Relaxed structures: WTi2Al3

In WTi2Al3, a fraction x of the W atoms was replaced by Mo. Every composition used one cell of 12 atoms with 2 of these sites, and the atoms and the lattice relaxed.

MoWTi4Al6 (Cm), relaxed in PBEsol (VASP):
{"group": "Cm", "cell": {"a": 7.425, "b": 8.062, "c": 6.448, "beta": 106.73}, "sites": [["Al", "2a", 0.4566, 0.5, 0.8296], ["Al", "2a", 0.458, 0, 0.8286], ["Al", "4b", 0.0424, 0.2491, 0.1697], ["Al", "4b", 0.3746, 0.25, 0.4986], ["Mo", "2a", 0.1263, 0.5, 0.5051], ["Ti", "2a", 0.2918, 0.5, 0.1702], ["Ti", "2a", 0.2934, 0, 0.1705], ["Ti", "4b", 0.2068, 0.2486, 0.8271], ["W", "2a", 0.1262, 0, 0.5052]]}

MoTi2Al3 (Pm), relaxed in r2SCAN (VASP):
{"group": "Pm", "cell": {"a": 3.726, "b": 4.046, "c": 6.492, "beta": 106.66}, "sites": [["Al", "1a", 0.4147, 0, 0.8292], ["Al", "1a", 0.7512, 0, 0.5025], ["Al", "1b", 0.5857, 0.5, 0.1715], ["Mo", "1b", 0.2467, 0.5, 0.4936], ["Ti", "1a", 0.0859, 0, 0.172], ["Ti", "1b", 0.9157, 0.5, 0.8313]]}

MoTi2Al3 (Pm), relaxed in PBEsol (VASP):
{"group": "Pm", "cell": {"a": 3.69, "b": 4.047, "c": 6.453, "beta": 106.6}, "sites": [["Al", "1a", 0.415, 0, 0.83], ["Al", "1a", 0.7508, 0, 0.5015], ["Al", "1b", 0.5859, 0.5, 0.1718], ["Mo", "1b", 0.2476, 0.5, 0.4952], ["Ti", "1a", 0.0859, 0, 0.1719], ["Ti", "1b", 0.9148, 0.5, 0.8296]]}
